Relaxed structures: Zr4NbAu3

In Zr4NbAu3, one Nb atom in 4 was replaced by Sc, Hf or W. All runs used one cell of 32 atoms, in which the atoms and the lattice relaxed.

Zr4NbAu3 (P4/mmm), relaxed in HSE06:
{"group": "P4/mmm", "cell": {"a": 3.235, "c": 15.276}, "sites": [["Au", "1d", 0.5, 0.5, 0.5], ["Au", "2h", 0.5, 0.5, 0.2449], ["Nb", "1c", 0.5, 0.5, 0], ["Zr", "2g", 0, 0, 0.1245], ["Zr", "2g", 0, 0, 0.3742]]}

Sc substituting for Nb in Zr4NbAu3 (P4/mmm), 1 in 4, relaxed in r2SCAN:
{"group": "I4/mmm", "cell": {"a": 6.737, "c": 28.397}, "sites": [["Au", "4d", 0, 0.5, 0.25], ["Au", "4e", 0, 0, 0.1298], ["Au", "4e", 0, 0, 0.2438], ["Au", "4e", 0, 0, 0.3813], ["Au", "8g", 0, 0.5, 0.1236], ["Nb", "2a", 0, 0, 0], ["Nb", "4c", 0, 0.5, 0], ["Sc", "2b", 0, 0, 0.5], ["Zr", "16m", 0.242, 0.242, 0.3121], ["Zr", "16m", 0.2441, 0.2441, 0.0627]]}

Sc substituting for Nb in Zr4NbAu3 (P4/mmm), 1 in 4, relaxed in PBEsol:
{"group": "I4/mmm", "cell": {"a": 6.693, "c": 27.87}, "sites": [["Au", "4d", 0, 0.5, 0.25], ["Au", "4e", 0, 0, 0.1295], ["Au", "4e", 0, 0, 0.2434], ["Au", "4e", 0, 0, 0.3819], ["Au", "8g", 0, 0.5, 0.1231], ["Nb", "2a", 0, 0, 0], ["Nb", "4c", 0, 0.5, 0], ["Sc", "2b", 0, 0, 0.5], ["Zr", "16m", 0.2411, 0.2411, 0.3122], ["Zr", "16m", 0.2435, 0.2435, 0.0623]]}

Sc substituting for Nb in Zr4NbAu3 (P4/mmm), 1 in 4, relaxed in HSE06 (doubtful: it relaxed to a cell whose proportions differ from the given one's by over 8%):
{"group": "I4/mmm", "cell": {"a": 6.432, "c": 31.056}, "sites": [["Au", "4d", 0, 0.5, 0.25], ["Au", "4e", 0, 0, 0.1221], ["Au", "4e", 0, 0, 0.2505], ["Au", "4e", 0, 0, 0.3744], ["Au", "8g", 0, 0.5, 0.1248], ["Nb", "2b", 0, 0, 0.5], ["Nb", "4c", 0, 0.5, 0], ["Sc", "2a", 0, 0, 0], ["Zr", "16m", 0.2475, 0.2475, 0.4361], ["Zr", "16m", 0.2485, 0.2485, 0.1879]]}

Hf substituting for Nb in Zr4NbAu3 (P4/mmm), 1 in 4, relaxed in r2SCAN:
{"group": "I4/mmm", "cell": {"a": 6.44, "c": 31.016}, "sites": [["Au", "4d", 0, 0.5, 0.25], ["Au", "4e", 0, 0, 0.1258], ["Au", "4e", 0, 0, 0.2498], ["Au", "4e", 0, 0, 0.3771], ["Au", "8g", 0, 0.5, 0.1244], ["Hf", "2b", 0, 0, 0.5], ["Nb", "2a", 0, 0, 0], ["Nb", "4c", 0, 0.5, 0], ["Zr", "16m", 0.2477, 0.2477, 0.0641], ["Zr", "16m", 0.2488, 0.2488, 0.312]]}

Hf substituting for Nb in Zr4NbAu3 (P4/mmm), 1 in 4, relaxed in PBEsol:
{"group": "I4/mmm", "cell": {"a": 6.369, "c": 30.76}, "sites": [["Au", "4d", 0, 0.5, 0.25], ["Au", "4e", 0, 0, 0.1255], ["Au", "4e", 0, 0, 0.2499], ["Au", "4e", 0, 0, 0.3773], ["Au", "8g", 0, 0.5, 0.1241], ["Hf", "2b", 0, 0, 0.5], ["Nb", "2a", 0, 0, 0], ["Nb", "4c", 0, 0.5, 0], ["Zr", "16m", 0.2475, 0.2475, 0.0637], ["Zr", "16m", 0.2488, 0.2488, 0.312]]}

Hf substituting for Nb in Zr4NbAu3 (P4/mmm), 1 in 4, relaxed in HSE06:
{"group": "I4/mmm", "cell": {"a": 6.435, "c": 31.035}, "sites": [["Au", "4d", 0, 0.5, 0.25], ["Au", "4e", 0, 0, 0.1228], ["Au", "4e", 0, 0, 0.2503], ["Au", "4e", 0, 0, 0.3742], ["Au", "8g", 0, 0.5, 0.1242], ["Hf", "2a", 0, 0, 0], ["Nb", "2b", 0, 0, 0.5], ["Nb", "4c", 0, 0.5, 0], ["Zr", "16m", 0.2476, 0.2476, 0.4362], ["Zr", "16m", 0.2487, 0.2487, 0.1878]]}

W substituting for Nb in Zr4NbAu3 (P4/mmm), 1 in 4, relaxed in r2SCAN:
{"group": "I4/mmm", "cell": {"a": 6.727, "c": 28.113}, "sites": [["Au", "4d", 0, 0.5, 0.25], ["Au", "4e", 0, 0, 0.1192], ["Au", "4e", 0, 0, 0.254], ["Au", "4e", 0, 0, 0.3737], ["Au", "8g", 0, 0.5, 0.1217], ["Nb", "2a", 0, 0, 0], ["Nb", "4c", 0, 0.5, 0], ["W", "2b", 0, 0, 0.5], ["Zr", "16m", 0.2449, 0.2449, 0.1869], ["Zr", "16m", 0.2453, 0.2453, 0.4404]]}

W substituting for Nb in Zr4NbAu3 (P4/mmm), 1 in 4, relaxed in PBEsol:
{"group": "I4/mmm", "cell": {"a": 6.675, "c": 27.731}, "sites": [["Au", "4d", 0, 0.5, 0.25], ["Au", "4e", 0, 0, 0.119], ["Au", "4e", 0, 0, 0.254], ["Au", "4e", 0, 0, 0.374], ["Au", "8g", 0, 0.5, 0.1215], ["Nb", "2a", 0, 0, 0], ["Nb", "4c", 0, 0.5, 0], ["W", "2b", 0, 0, 0.5], ["Zr", "16m", 0.2446, 0.2446, 0.1868], ["Zr", "16m", 0.2455, 0.2455, 0.4403]]}

W substituting for Nb in Zr4NbAu3 (P4/mmm), 1 in 4, relaxed in HSE06:
{"group": "I4/mmm", "cell": {"a": 6.689, "c": 28.401}, "sites": [["Au", "4d", 0, 0.5, 0.25], ["Au", "4e", 0, 0, 0.1187], ["Au", "4e", 0, 0, 0.2555], ["Au", "4e", 0, 0, 0.3725], ["Au", "8g", 0, 0.5, 0.1216], ["Nb", "2a", 0, 0, 0], ["Nb", "4c", 0, 0.5, 0], ["W", "2b", 0, 0, 0.5], ["Zr", "16m", 0.2435, 0.2435, 0.1867], ["Zr", "16m", 0.2445, 0.2445, 0.4409]]}
